Relaxed structures: In2Ga6As3Sb5

One point defect at a time was put into In2Ga6As3Sb5: Ga-on-In antisite; Sb interstitial. The perfect cell has 32 atoms. Its lattice was held, and the atoms relaxed.

In2Ga6As3Sb5 (Fmm2), relaxed in r2SCAN (VASP):
{"group": "Fmm2", "cell": {"a": 8.578, "b": 17.182, "c": 12.13}, "sites": [["As", "4a", 0, 0, 0.2566], ["As", "8c", 0, 0.2446, 0.7543], ["Ga", "8b", 0.25, 0.25, 0.3649], ["Ga", "8c", 0, 0.1297, 0.6307], ["Ga", "8d", 0.237, 0, 0.3727], ["In", "8c", 0, 0.1273, 0.1325], ["Sb", "4a", 0, 0, 0.7519], ["Sb", "16e", 0.2391, 0.1269, 0.4953]]}

In2Ga6As3Sb5 (Fmm2), relaxed in PBEsol (VASP):
{"group": "Fmm2", "cell": {"a": 8.547, "b": 17.139, "c": 12.101}, "sites": [["As", "4a", 0, 0, 0.2563], ["As", "8c", 0, 0.2447, 0.7543], ["Ga", "8b", 0.25, 0.25, 0.3648], ["Ga", "8c", 0, 0.1298, 0.631], ["Ga", "8d", 0.2376, 0, 0.3728], ["In", "8c", 0, 0.1273, 0.1327], ["Sb", "4a", 0, 0, 0.7516], ["Sb", "16e", 0.2391, 0.1269, 0.4952]]}

A neutral Ga-on-In antisite in In2Ga6As3Sb5 (Fmm2), 32-atom cell, relaxed in r2SCAN (VASP):
32
Lattice="-8.5785 0 0 0 -8.5908 -6.0649 0 -8.5908 6.0649" pbc="T T T"
Ga -6.31 -8.562 -4.482
Ga -2.268 -8.562 -4.482
As 0 -4.379 -3.066
Sb 0 -8.601 -3.035
As -4.289 -8.479 -3.031
As -4.289 -4.311 -3.001
Ga 0 -10.855 -1.581
In -4.289 -10.748 -1.609
Ga -4.289 -6.401 -1.609
Ga 0 -6.362 -1.581
Ga -4.289 -2.263 -1.567
Sb -6.441 -6.411 -0.026
Sb -2.138 -6.411 -0.026
Sb -6.346 -15.002 0.056
Sb -2.233 -15.002 0.056
Sb -6.519 -10.795 0.068
Sb -2.06 -10.795 0.068
Sb -6.338 -2.152 0.075
Sb -2.24 -2.152 0.075
Ga -6.522 -8.579 1.505
Ga -2.056 -8.579 1.505
Ga -6.42 -4.309 1.604
Ga -2.158 -4.309 1.604
Ga -6.423 -12.908 1.67
Ga -2.155 -12.908 1.67
As 0 -8.569 2.899
As 0 -4.226 2.946
Sb -4.289 -8.615 3.008
As -4.289 -4.377 2.975
In 0 -6.411 4.444
In 0 -10.737 4.455
Ga -4.289 -6.365 4.478

A neutral Ga-on-In antisite in In2Ga6As3Sb5 (Fmm2), 32-atom cell, relaxed in PBEsol (VASP):
32
Lattice="-8.5467 0 0 0 -8.5693 -6.0506 0 -8.5693 6.0506" pbc="T T T"
Ga -6.287 -8.544 -4.474
Ga -2.259 -8.544 -4.474
As 0 -4.365 -3.056
Sb 0 -8.578 -3.027
As -4.273 -8.46 -3.019
As -4.273 -4.301 -2.993
Ga 0 -10.83 -1.589
In -4.273 -10.719 -1.603
Ga -4.273 -6.386 -1.606
Ga 0 -6.346 -1.578
Ga -4.273 -2.253 -1.577
Sb -6.416 -6.394 -0.024
Sb -2.131 -6.394 -0.024
Sb -6.321 -14.964 0.058
Sb -2.225 -14.964 0.058
Sb -6.499 -10.77 0.07
Sb -2.048 -10.77 0.07
Sb -6.312 -2.148 0.076
Sb -2.235 -2.148 0.076
Ga -6.5 -8.556 1.499
Ga -2.047 -8.556 1.499
Ga -6.393 -4.299 1.603
Ga -2.154 -4.299 1.603
Ga -6.398 -12.876 1.67
Ga -2.149 -12.876 1.67
As 0 -8.546 2.901
As 0 -4.219 2.934
Sb -4.273 -8.591 2.998
As -4.273 -4.361 2.972
In 0 -10.71 4.446
In 0 -6.392 4.433
Ga -4.273 -6.35 4.461

A neutral Sb interstitial in In2Ga6As3Sb5 (Fmm2), 32-atom cell, relaxed in r2SCAN (VASP):
33
Lattice="-8.5785 0 0 0 -8.5908 -6.0649 0 -8.5908 6.0649" pbc="T T T"
Ga -6.128 -8.558 -4.737
Ga -2.396 -8.54 -4.597
Sb -8.299 -9.652 -3.902
As -4.36 -8.557 -3.102
Sb -1.199 -8.213 -2.094
In -4.287 -10.731 -1.58
In -4.269 -6.363 -1.565
Ga -8.515 -11.051 -1.542
Ga -0.041 -6.008 -1.459
Sb -6.168 -2.245 -0.065
Sb -2.179 -14.968 0.034
Sb -6.298 -14.936 0.005
Sb -2.191 -2.174 0.041
Sb -2.024 -10.752 0.053
Sb -6.496 -10.737 0.084
Sb -6.531 -6.394 0.056
Sb -2.106 -6.2 0.234
Ga -2.028 -8.528 1.521
Ga -6.376 -12.863 1.638
Ga -2.101 -12.868 1.617
Ga -6.545 -8.565 1.554
Ga -6.396 -4.291 1.637
Ga -2.171 -4.161 1.814
As -8.533 -12.87 2.93
As -4.225 -12.841 2.924
As -8.577 -8.638 2.919
Sb -4.269 -8.576 2.994
As -8.54 -4.378 3.008
As -4.315 -4.331 3.047
Ga -4.165 -10.871 4.359
In -8.538 -6.548 4.448
In -8.494 -10.749 4.466
Ga -4.235 -6.341 4.468

A neutral Sb interstitial in In2Ga6As3Sb5 (Fmm2), 32-atom cell, relaxed in PBEsol (VASP):
33
Lattice="-8.5467 0 0 0 -8.5693 -6.0506 0 -8.5693 6.0506" pbc="T T T"
Ga -6.126 -8.49 -4.685
Ga -2.39 -8.527 -4.617
Sb -8.307 -9.673 -3.99
As -4.323 -8.52 -3.071
Sb -1.235 -8.289 -2.063
In -4.272 -10.707 -1.572
Ga -8.504 -10.963 -1.518
In -4.235 -6.342 -1.523
Ga -0.017 -6.072 -1.488
Sb -6.117 -2.203 -0.052
Sb -6.271 -14.883 -0.014
Sb -2.164 -14.919 0.031
Sb -2.182 -2.185 0.013
Sb -2.037 -10.752 0.091
Sb -6.474 -10.689 0.089
Sb -6.503 -6.377 0.067
Sb -2.057 -6.18 0.231
Ga -2.017 -8.505 1.509
Ga -6.369 -12.829 1.619
Ga -6.516 -8.532 1.568
Ga -6.378 -4.254 1.621
Ga -2.107 -12.859 1.653
Ga -2.155 -4.133 1.814
As -8.501 -12.867 2.931
As -4.238 -12.827 2.923
As -0.003 -8.627 2.923
Sb -4.244 -8.541 2.981
As -8.504 -4.317 3.008
As -4.3 -4.315 3.027
Ga -4.146 -10.836 4.317
In -8.505 -6.516 4.423
In -8.435 -10.742 4.463
Ga -4.208 -6.316 4.45
